Relaxed structures: GeSb2S4

Biaxial strain was applied to GeSb2S4 in the (0001) plane. Positive strain is tensile. The atoms and the rest of the lattice relaxed, so that the only stress is the imposed one.

GeSb2S4 (R3m), -1.6% biaxial strain in the (0001) plane, relaxed in rev-vdW-DF2 (VASP):
{"group": "R3m", "cell": {"a": 3.801, "c": 38.43}, "sites": [["Ge", "3a", 0, 0, 0.5675], ["S", "3a", 0, 0, 0.1335], ["S", "3a", 0, 0, 0.2914], ["S", "3a", 0, 0, 0.7121], ["S", "3a", 0, 0, 0.8693], ["Sb", "3a", 0, 0, 0.4281], ["Sb", "3a", 0, 0, 0.9982]]}

GeSb2S4 (R3m), -0.8% biaxial strain in the (0001) plane, relaxed in rev-vdW-DF2 (VASP):
{"group": "R3m", "cell": {"a": 3.832, "c": 38.082}, "sites": [["Ge", "3a", 0, 0, 0.5674], ["S", "3a", 0, 0, 0.1336], ["S", "3a", 0, 0, 0.2913], ["S", "3a", 0, 0, 0.7121], ["S", "3a", 0, 0, 0.8692], ["Sb", "3a", 0, 0, 0.4283], ["Sb", "3a", 0, 0, 0.9981]]}

GeSb2S4 (R3m), +0.8% biaxial strain in the (0001) plane, relaxed in rev-vdW-DF2 (VASP):
{"group": "R3m", "cell": {"a": 3.893, "c": 37.398}, "sites": [["Ge", "3a", 0, 0, 0.4329], ["S", "3a", 0, 0, 0.131], ["S", "3a", 0, 0, 0.2879], ["S", "3a", 0, 0, 0.7087], ["S", "3a", 0, 0, 0.8662], ["Sb", "3a", 0, 0, 0.002], ["Sb", "3a", 0, 0, 0.5713]]}

GeSb2S4 (R3m), +1.6% biaxial strain in the (0001) plane, relaxed in rev-vdW-DF2 (VASP):
{"group": "R3m", "cell": {"a": 3.924, "c": 37.064}, "sites": [["Ge", "3a", 0, 0, 0.567], ["S", "3a", 0, 0, 0.1339], ["S", "3a", 0, 0, 0.2913], ["S", "3a", 0, 0, 0.712], ["S", "3a", 0, 0, 0.8689], ["Sb", "3a", 0, 0, 0.4288], ["Sb", "3a", 0, 0, 0.998]]}

GeSb2S4 (R3m), +1.6% biaxial strain in the (0001) plane, other dimensions held, relaxed in rev-vdW-DF2 (VASP):
{"group": "R3m", "cell": {"a": 3.924, "c": 37.711}, "sites": [["Ge", "3a", 0, 0, 0.5673], ["S", "3a", 0, 0, 0.1326], ["S", "3a", 0, 0, 0.2923], ["S", "3a", 0, 0, 0.7119], ["S", "3a", 0, 0, 0.8697], ["Sb", "3a", 0, 0, 0.428], ["Sb", "3a", 0, 0, 0.9983]]}
